Relaxed structures: FeNiB2

Shear strain was applied to FeNiB2 between [001] and [010]. The strain is the decrease of the right angle between them, in hundredths of a radian. Indices refer to the conventional cell of the ordered crystal (Pmc21). Only the atoms relaxed in the strained cells.

FeNiB2 (Pmc21), +0.75% shear strain between [001] and [010], relaxed in PBEsol (VASP):
{"group": "Pm", "cell": {"a": 3.902, "b": 3.039, "c": 5.179, "beta": 90.43}, "sites": [["B", "1a", 0.3789, 0, 0.9667], ["B", "1a", 0.6214, 0, 0.4664], ["B", "1b", 0.1293, 0.5, 0.0309], ["B", "1b", 0.8708, 0.5, 0.5314], ["Fe", "1b", 0.3799, 0.5, 0.6777], ["Fe", "1b", 0.6201, 0.5, 0.1774], ["Ni", "1a", 0.125, 0, 0.3243], ["Ni", "1a", 0.8747, 0, 0.8251]]}

FeNiB2 (Pmc21), +1.5% shear strain between [001] and [010], relaxed in PBEsol (VASP):
{"group": "Pm", "cell": {"a": 3.902, "b": 3.039, "c": 5.179, "beta": 90.86}, "sites": [["B", "1a", 0.379, 0, 0.9669], ["B", "1a", 0.6215, 0, 0.4663], ["B", "1b", 0.1293, 0.5, 0.0307], ["B", "1b", 0.8708, 0.5, 0.5317], ["Fe", "1b", 0.3798, 0.5, 0.6778], ["Fe", "1b", 0.6202, 0.5, 0.1774], ["Ni", "1a", 0.1249, 0, 0.3239], ["Ni", "1a", 0.8745, 0, 0.8254]]}

FeNiB2 (Pmc21), +2.25% shear strain between [001] and [010], relaxed in PBEsol (VASP):
{"group": "Pm", "cell": {"a": 3.902, "b": 3.039, "c": 5.179, "beta": 91.29}, "sites": [["B", "1a", 0.3792, 0, 0.967], ["B", "1a", 0.6216, 0, 0.4661], ["B", "1b", 0.1293, 0.5, 0.0305], ["B", "1b", 0.8708, 0.5, 0.532], ["Fe", "1b", 0.3798, 0.5, 0.6779], ["Fe", "1b", 0.6202, 0.5, 0.1773], ["Ni", "1a", 0.1247, 0, 0.3235], ["Ni", "1a", 0.8743, 0, 0.8257]]}
